Relaxed structures: TaS2

In TaS2, one Ta atom in 9 was replaced by Ni or Se. All runs used one cell of 27 atoms, in which the atoms and the lattice relaxed.

TaS2 (P-3m1), relaxed in vdW-DF3-opt1 (Quantum ESPRESSO):
{"group": "P-3m1", "cell": {"a": 3.337, "c": 5.853}, "sites": [["S", "2d", "1/3", "2/3", 0.2634], ["Ta", "1a", 0, 0, 0]]}

Ni substituting for Ta in TaS2 (P-3m1), 1 in 9, spin-polarized, relaxed in r2SCAN+D3(BJ) (our DFT code):
{"group": "R-3m", "cell": {"a": 10.157, "c": 17.669}, "sites": [["Ni", "3a", 0, 0, 0], ["S", "18h", 0.1085, 0.5542, 0.9162], ["S", "18h", 0.1097, 0.2194, 0.9161], ["S", "18h", 0.1106, 0.2211, 0.5822], ["Ta", "6c", 0, 0, 0.3314], ["Ta", "18f", 0, 0.3266, 0]]}

Ni substituting for Ta in TaS2 (P-3m1), 1 in 9, spin-polarized, relaxed in rVV10 (our DFT code):
{"group": "R-3m", "cell": {"a": 10.288, "c": 17.694}, "sites": [["Ni", "3a", 0, 0, 0], ["S", "18h", 0.1085, 0.5543, 0.915], ["S", "18h", 0.1096, 0.2193, 0.9152], ["S", "18h", 0.1105, 0.2211, 0.5811], ["Ta", "6c", 0, 0, 0.331], ["Ta", "18f", 0, 0.3266, 0]]}

Ni substituting for Ta in TaS2 (P-3m1), 1 in 9, spin-polarized, relaxed in r2SCAN+rVV10 (our DFT code):
{"group": "R-3m", "cell": {"a": 10.165, "c": 17.736}, "sites": [["Ni", "3a", 0, 0, 0], ["S", "18h", 0.1085, 0.5543, 0.9164], ["S", "18h", 0.1097, 0.2193, 0.9163], ["S", "18h", 0.1106, 0.2212, 0.5824], ["Ta", "6c", 0, 0, 0.3314], ["Ta", "18f", 0, 0.3265, 0]]}

Se substituting for Ta in TaS2 (P-3m1), 1 in 9, relaxed in r2SCAN+D3(BJ) (our DFT code):
{"group": "R-3m", "cell": {"a": 10.194, "c": 17.635}, "sites": [["S", "18h", 0.1063, 0.5532, 0.5886], ["S", "18h", 0.1094, 0.2187, 0.2423], ["S", "18h", 0.1095, 0.219, 0.5828], ["Se", "3a", 0, 0, 0], ["Ta", "6c", 0, 0, 0.3306], ["Ta", "18f", 0, 0.3495, 0]]}

Se substituting for Ta in TaS2 (P-3m1), 1 in 9, relaxed in rVV10 (our DFT code):
{"group": "R-3m", "cell": {"a": 10.344, "c": 17.678}, "sites": [["S", "18h", 0.1041, 0.5521, 0.5871], ["S", "18h", 0.1093, 0.2186, 0.2414], ["S", "18h", 0.1097, 0.2194, 0.5818], ["Se", "3a", 0, 0, 0], ["Ta", "6c", 0, 0, 0.3309], ["Ta", "18f", 0, 0.3495, 0]]}

Se substituting for Ta in TaS2 (P-3m1), 1 in 9, relaxed in vdW-DF3-opt1 (Quantum ESPRESSO):
{"group": "R-3m", "cell": {"a": 10.142, "c": 17.409}, "sites": [["S", "18h", 0.1054, 0.5527, 0.5863], ["S", "18h", 0.1093, 0.2187, 0.2402], ["S", "18h", 0.1097, 0.2194, 0.5805], ["Se", "3a", 0, 0, 0], ["Ta", "6c", 0, 0, 0.3307], ["Ta", "18f", 0, 0.3494, 0]]}

Se substituting for Ta in TaS2 (P-3m1), 1 in 9, relaxed in r2SCAN+rVV10 (our DFT code):
{"group": "R-3m", "cell": {"a": 10.205, "c": 17.708}, "sites": [["S", "18h", 0.1062, 0.5531, 0.5888], ["S", "18h", 0.1093, 0.2186, 0.2426], ["S", "18h", 0.1095, 0.2191, 0.583], ["Se", "3a", 0, 0, 0], ["Ta", "6c", 0, 0, 0.3307], ["Ta", "18f", 0, 0.3495, 0]]}
